Relaxed structures: AlBNAs

A uniaxial stress strained AlBNAs along [0001]. Positive strain is tensile. Indices refer to the conventional cell of the ordered crystal (R3m). The atoms and the rest of the lattice relaxed, so that the only stress is the imposed one.

AlBNAs (R3m), relaxed in PBE+rVV10L (VASP):
{"group": "R3m", "cell": {"a": 3.266, "c": 16.335}, "sites": [["Al", "3a", 0, 0, 0.9821], ["As", "3a", 0, 0, 0.1343], ["B", "3a", 0, 0, 0.5181], ["N", "3a", 0, 0, 0.6155]]}

AlBNAs (R3m), relaxed in SCAN (VASP):
{"group": "R3m", "cell": {"a": 3.244, "c": 16.231}, "sites": [["Al", "3a", 0, 0, 0.0178], ["As", "3a", 0, 0, 0.8658], ["B", "3a", 0, 0, 0.4822], ["N", "3a", 0, 0, 0.3842]]}

AlBNAs (R3m), -1% uniaxial strain along [0001], relaxed in PBEsol (Quantum ESPRESSO):
{"group": "R3m", "cell": {"a": 3.249, "c": 16.081}, "sites": [["Al", "3a", 0, 0, 0.0179], ["As", "3a", 0, 0, 0.8658], ["B", "3a", 0, 0, 0.4822], ["N", "3a", 0, 0, 0.3841]]}

AlBNAs (R3m), -1% uniaxial strain along [0001], relaxed in PBE+rVV10L (VASP):
{"group": "R3m", "cell": {"a": 3.27, "c": 16.172}, "sites": [["Al", "3a", 0, 0, 0.018], ["As", "3a", 0, 0, 0.8659], ["B", "3a", 0, 0, 0.482], ["N", "3a", 0, 0, 0.3841]]}

AlBNAs (R3m), -1% uniaxial strain along [0001], relaxed in SCAN (VASP):
{"group": "R3m", "cell": {"a": 3.247, "c": 16.068}, "sites": [["Al", "3a", 0, 0, 0.018], ["As", "3a", 0, 0, 0.866], ["B", "3a", 0, 0, 0.4823], ["N", "3a", 0, 0, 0.3838]]}

AlBNAs (R3m), -2% uniaxial strain along [0001], relaxed in PBEsol (Quantum ESPRESSO):
{"group": "R3m", "cell": {"a": 3.254, "c": 15.918}, "sites": [["Al", "3a", 0, 0, 0.9819], ["As", "3a", 0, 0, 0.1341], ["B", "3a", 0, 0, 0.5177], ["N", "3a", 0, 0, 0.6163]]}

AlBNAs (R3m), -2% uniaxial strain along [0001], relaxed in PBE+rVV10L (VASP):
{"group": "R3m", "cell": {"a": 3.274, "c": 16.008}, "sites": [["Al", "3a", 0, 0, 0.9818], ["As", "3a", 0, 0, 0.134], ["B", "3a", 0, 0, 0.5178], ["N", "3a", 0, 0, 0.6164]]}

AlBNAs (R3m), -2% uniaxial strain along [0001], relaxed in SCAN (VASP):
{"group": "R3m", "cell": {"a": 3.252, "c": 15.906}, "sites": [["Al", "3a", 0, 0, 0.9818], ["As", "3a", 0, 0, 0.1339], ["B", "3a", 0, 0, 0.5176], ["N", "3a", 0, 0, 0.6166]]}

AlBNAs (R3m), -3% uniaxial strain along [0001], relaxed in PBEsol (Quantum ESPRESSO):
{"group": "R3m", "cell": {"a": 3.259, "c": 15.756}, "sites": [["Al", "3a", 0, 0, 0.0184], ["As", "3a", 0, 0, 0.866], ["B", "3a", 0, 0, 0.4825], ["N", "3a", 0, 0, 0.3831]]}

AlBNAs (R3m), -3% uniaxial strain along [0001], relaxed in PBE+rVV10L (VASP):
{"group": "R3m", "cell": {"a": 3.279, "c": 15.845}, "sites": [["Al", "3a", 0, 0, 0.9815], ["As", "3a", 0, 0, 0.134], ["B", "3a", 0, 0, 0.5177], ["N", "3a", 0, 0, 0.6169]]}

AlBNAs (R3m), -3% uniaxial strain along [0001], relaxed in SCAN (VASP):
{"group": "R3m", "cell": {"a": 3.256, "c": 15.744}, "sites": [["Al", "3a", 0, 0, 0.9816], ["As", "3a", 0, 0, 0.1339], ["B", "3a", 0, 0, 0.5174], ["N", "3a", 0, 0, 0.6171]]}

AlBNAs (R3m), -3% uniaxial strain along [0001], other dimensions held, relaxed in PBEsol (Quantum ESPRESSO):
{"group": "R3m", "cell": {"a": 3.245, "c": 15.756}, "sites": [["Al", "3a", 0, 0, 0.0183], ["As", "3a", 0, 0, 0.8661], ["B", "3a", 0, 0, 0.4825], ["N", "3a", 0, 0, 0.3832]]}

AlBNAs (R3m), -3% uniaxial strain along [0001], other dimensions held, relaxed in PBE+rVV10L (VASP):
{"group": "R3m", "cell": {"a": 3.266, "c": 15.845}, "sites": [["Al", "3a", 0, 0, 0.9816], ["As", "3a", 0, 0, 0.1339], ["B", "3a", 0, 0, 0.5177], ["N", "3a", 0, 0, 0.6169]]}

AlBNAs (R3m), -3% uniaxial strain along [0001], other dimensions held, relaxed in SCAN (VASP):
{"group": "R3m", "cell": {"a": 3.244, "c": 15.744}, "sites": [["Al", "3a", 0, 0, 0.9816], ["As", "3a", 0, 0, 0.1338], ["B", "3a", 0, 0, 0.5175], ["N", "3a", 0, 0, 0.6171]]}
